Relaxed structures: PaRu2In

The amount of Sn in strained PaRu2In was varied, by putting it in place of one In atom in cells of 32 and 16 atoms. In each cell the atoms and the lattice normal to the strained plane relaxed.

PaRu2In (I4/mmm), under -0.8% of biaxial strain in the (001) plane, relaxed in PBEsol (our DFT code):
{"group": "I4/mmm", "cell": {"a": 4.63, "c": 6.702}, "sites": [["In", "2b", 0, 0, 0.5], ["Pa", "2a", 0, 0, 0], ["Ru", "4d", 0, 0.5, 0.25]]}

PaRu2In (I4/mmm), under -0.8% of biaxial strain in the (001) plane, relaxed in revTPSS (VASP):
{"group": "I4/mmm", "cell": {"a": 4.63, "c": 6.745}, "sites": [["In", "2b", 0, 0, 0.5], ["Pa", "2a", 0, 0, 0], ["Ru", "4d", 0, 0.5, 0.25]]}

Sn substituting for In in PaRu2In (I4/mmm), under -0.8% of biaxial strain in the (001) plane, 12.5% Sn, relaxed in PBEsol (our DFT code):
{"group": "I4/mmm", "cell": {"a": 9.261, "c": 13.483}, "sites": [["In", "2a", 0, 0, 0], ["In", "4c", 0, 0.5, 0], ["In", "8f", 0.25, 0.25, 0.25], ["Pa", "4d", 0, 0.5, 0.25], ["Pa", "4e", 0, 0, 0.2495], ["Pa", "8h", 0.249, 0.249, 0], ["Ru", "16n", 0, 0.2476, 0.3763], ["Ru", "16n", 0, 0.2504, 0.1253], ["Sn", "2b", 0, 0, 0.5]]}

Sn substituting for In in PaRu2In (I4/mmm), under -0.8% of biaxial strain in the (001) plane, 25% Sn, relaxed in PBEsol (our DFT code):
{"group": "I4/mmm", "cell": {"a": 6.548, "c": 13.572}, "sites": [["In", "2a", 0, 0, 0], ["In", "4d", 0, 0.5, 0.25], ["Pa", "4c", 0, 0.5, 0], ["Pa", "4e", 0, 0, 0.2485], ["Ru", "16m", 0.2463, 0.2463, 0.3758], ["Sn", "2b", 0, 0, 0.5]]}

Sn substituting for In in PaRu2In (I4/mmm), under -0.8% of biaxial strain in the (001) plane, 25% Sn, relaxed in revTPSS (VASP):
{"group": "I4/mmm", "cell": {"a": 6.548, "c": 13.653}, "sites": [["In", "2a", 0, 0, 0], ["In", "4d", 0, 0.5, 0.25], ["Pa", "4c", 0, 0.5, 0], ["Pa", "4e", 0, 0, 0.2484], ["Ru", "16m", 0.2458, 0.2458, 0.376], ["Sn", "2b", 0, 0, 0.5]]}
